Computed properties of MoNi3Si5 (P3m1)

The starting structure is that of NiSi2 (Fm-3m), with 1/6 of the Si replaced by Mo in one ordered arrangement.

How was it computed?
r2SCAN: meta-GGA DFT (our DFT code), gave the structure
HSE06: hybrid DFT (our DFT code), at the r2SCAN geometry
PBEsol: plane-wave DFT (our DFT code), relaxed for itself

Computing times, on virtual CPUs of a shared AMD EPYC server
Method | k-points | One run
r2SCAN (our DFT code) | 10×10×3 | 49 s on 1 CPU
r2SCAN (GPAW) | 10×10×3 | not given
PBEsol (our DFT code) | 10×10×3 | 28 s on 1 CPU
OFR2 (VASP) | 10×10×3 | not given
r2SCAN+rVV10 (our DFT code) | 10×10×3 | 34 s on 1 CPU
HSE06 (our DFT code) | 10×10×3 | 94 s on 4 CPUs
RPA@r2SCAN (VASP) | n/a | not given
PBEsol+DMFT (w2dynamics) | 10×10×4 | not given
One run is the wall time to compute the 9-atom cell from scratch, at fixed geometry with those k-points, plus any analysis of its bands, orbitals and charges, which differs between methods. The RPA's time for a cell covers about twenty starts of its program, on the primitive cell and several k-meshes, which count as one run. DMFT's k-points and times are for primitive cells, which can have fewer atoms, and one run covers its bands and all the iterations of its loop.

The properties listed below are for a state with no moment on Ni. HSE06 tends to make a metal's bands too wide and its moments too large, so a GGA is often nearer to measurement. The density of states is a broadened average over interpolated bands, and can be 20% or more from the value at the Fermi level itself.

Where are the atoms?
Trigonal, P3m1 (No. 156), with a = 3.736 Å, c = 9.964 Å
Si 1a (0, 0, 0.756), 1b (1/3, 2/3, 0.566), 1c (2/3, 1/3, 0.417), 1a (0, 0, 0.253), 1b (1/3, 2/3, 0.090)
Ni 1a (0, 0, 0.028), 1c (2/3, 1/3, 0.648), 1b (1/3, 2/3, 0.331)
Mo 1c (2/3, 1/3, 0.910)

What does the calculation predict?
Formation energy (eV/atom): r2SCAN gives −0.275, PBEsol gives −0.359
Volume per atom (Å³): r2SCAN gives 13.38, PBEsol gives 13.33
Density of states at E_F (states/eV per atom): r2SCAN gives 0.35, HSE06 gives 0.24, PBEsol gives 0.39

It has no band gap in r2SCAN, and the states at the Fermi level are mainly Mo d and Ni d. It has none in HSE06 either. The tight-binding model GFN1-xTB has no result, as it relaxes the crystal to another structure. Dynamical mean-field theory (PBEsol+DMFT in w2dynamics; U = 3.2 eV and J = 0.53 eV on Mo d; U = 8.5 eV and J = 0.93 eV on Ni d) describes the paramagnet at 600 K. Such results depend on U and J. The paramagnet is a Fermi liquid. It has a mass enhancement of 1.1 and no large unscreened d moment.

What is known of its stability?
At 0 K, the machine-learned potential PET-OMat-S finds it unstable, with imaginary vibration in a supercell of 36 atoms (down to 59i cm⁻¹). The RPA's numerical error is about 5 meV per atom in a crystal with a clear gap and 15 in one without, or at times three times that, so it doesn't resolve smaller differences. Its formation energies count from magnetic elements whose own energies can be 0.1 to 0.2 eV per atom off. In RPA@r2SCAN (VASP), at the r2SCAN geometry, this crystal's formation energy from the elements is −0.173 eV/atom.